Orthorhombic CoCrF4 from first principles

This crystal was built from CoNiF4 (Cmmm; itself made from NiF2 by substitution) by replacing Ni by Cr.

We optimised the atoms and lattice with plane-wave PBE in VASP, keeping the symmetry. For comparison we relaxed it with the machine-learned potential SevenNet-l3i5.

Computing times, on virtual CPUs of a shared server
Method | k-points | One run
PBE (VASP) | 7×7×11 | 2.2 min on 8 CPUs
SevenNet-l3i5 | n/a | under 1 s on 1 CPU
One run is the wall time to compute the 6-atom cell from scratch, at fixed geometry with those k-points, plus any analysis of its bands, orbitals and charges, which differs between methods.

A machine-learned potential finds that this structure, once disturbed, distorts and gains at least 11 meV per atom. The density of states is a broadened average over interpolated bands, and can be 20% or more from the value at the Fermi level itself. PBE often misses the gap of magnetic compounds like this one. Bulk CoCrF4 was computed with one antiparallel order, which can lower its symmetry. At its relaxed geometry under PBE, the parallel order ends about 50 meV per magnetic atom higher, and no other order was tried.

data_CoCrF4
_symmetry_space_group_name_H-M 'Cmmm'
_symmetry_Int_Tables_number 65
_cell_length_a 6.603
_cell_length_b 6.698
_cell_length_c 3.299
_cell_angle_alpha 90
_cell_angle_beta 90
_cell_angle_gamma 90
loop_
_atom_site_label
_atom_site_fract_x
_atom_site_fract_y
_atom_site_fract_z
F1 0 0.3094 0
F2 0.2037 0 0.5
Co1 0 0 0
Cr1 0 0.5 0.5

Formation energy (eV/atom): PBE gives −2.006
Spin moment per atom (μB): PBE gives 0.17
Volume per atom (Å³): PBE gives 12.16, SevenNet-l3i5 gives 12.63
Density of states at E_F (states/eV per atom): PBE gives 0.64

It has no band gap in PBE, and the states at the Fermi level are mainly Co d.

At 0 K, SevenNet-l3i5 finds it unstable, with imaginary vibration at the zone centre (down to 114i cm⁻¹).